Relaxed structures: BiVO4

In BiVO4, a fraction x of the Bi atoms was replaced by Y. Every composition used one cell of 12 atoms with 2 of these sites, and the atoms and the lattice relaxed.

BiVO4 (I41/amd), relaxed in rVV10 (Quantum ESPRESSO):
{"group": "I4_1/amd", "origin": 2, "cell": {"a": 7.369, "c": 6.528}, "sites": [["Bi", "4b", 0, 0.25, 0.375], ["O", "16h", 0, 0.068, 0.7063], ["V", "4a", 0, 0.25, 0.875]]}

BiVO4 (I41/amd), relaxed in MS1 (VASP):
{"group": "I4_1/amd", "origin": 2, "cell": {"a": 7.357, "c": 6.455}, "sites": [["Bi", "4b", 0, 0.25, 0.375], ["O", "16h", 0, 0.0686, 0.7051], ["V", "4a", 0, 0.25, 0.875]]}

BiVO4 (I41/amd), relaxed in revTPSS (VASP):
{"group": "I4_1/amd", "origin": 2, "cell": {"a": 7.35, "c": 6.44}, "sites": [["Bi", "4b", 0, 0.25, 0.375], ["O", "16h", 0, 0.068, 0.7027], ["V", "4a", 0, 0.25, 0.875]]}

YBiV2O8 (I-4m2), relaxed in HSE06 (VASP):
{"group": "I-4m2", "cell": {"a": 7.218, "c": 6.343}, "sites": [["Bi", "2a", 0, 0, 0], ["O", "8i", 0, 0.1844, 0.3321], ["O", "8i", 0, 0.3213, 0.9244], ["V", "2b", 0, 0, 0.5], ["V", "2d", 0, 0.5, 0.75], ["Y", "2c", 0, 0.5, 0.25]]}

YBiV2O8 (I-4m2), relaxed in rVV10 (Quantum ESPRESSO):
{"group": "I-4m2", "cell": {"a": 7.277, "c": 6.437}, "sites": [["Bi", "2a", 0, 0, 0], ["O", "8i", 0, 0.1869, 0.3323], ["O", "8i", 0, 0.32, 0.9256], ["V", "2b", 0, 0, 0.5], ["V", "2d", 0, 0.5, 0.75], ["Y", "2c", 0, 0.5, 0.25]]}

YBiV2O8 (I-4m2), relaxed in MS1 (VASP):
{"group": "I-4m2", "cell": {"a": 7.264, "c": 6.389}, "sites": [["Bi", "2a", 0, 0, 0], ["O", "8i", 0, 0.1856, 0.3311], ["O", "8i", 0, 0.3203, 0.9258], ["V", "2b", 0, 0, 0.5], ["V", "2d", 0, 0.5, 0.75], ["Y", "2c", 0, 0.5, 0.25]]}

YBiV2O8 (I-4m2), relaxed in revTPSS (VASP):
{"group": "I-4m2", "cell": {"a": 7.268, "c": 6.373}, "sites": [["Bi", "2a", 0, 0, 0], ["O", "8i", 0, 0.1859, 0.3286], ["O", "8i", 0, 0.3194, 0.9274], ["V", "2b", 0, 0, 0.5], ["V", "2d", 0, 0.5, 0.75], ["Y", "2c", 0, 0.5, 0.25]]}

YVO4 (I41/amd), relaxed in HSE06 (VASP):
{"group": "I4_1/amd", "origin": 2, "cell": {"a": 7.12, "c": 6.269}, "sites": [["O", "16h", 0, 0.0666, 0.7018], ["V", "4a", 0, 0.25, 0.875], ["Y", "4b", 0, 0.25, 0.375]]}

YVO4 (I41/amd), relaxed in MS1 (VASP):
{"group": "I4_1/amd", "origin": 2, "cell": {"a": 7.164, "c": 6.326}, "sites": [["O", "16h", 0, 0.0656, 0.7008], ["V", "4a", 0, 0.25, 0.875], ["Y", "4b", 0, 0.25, 0.375]]}
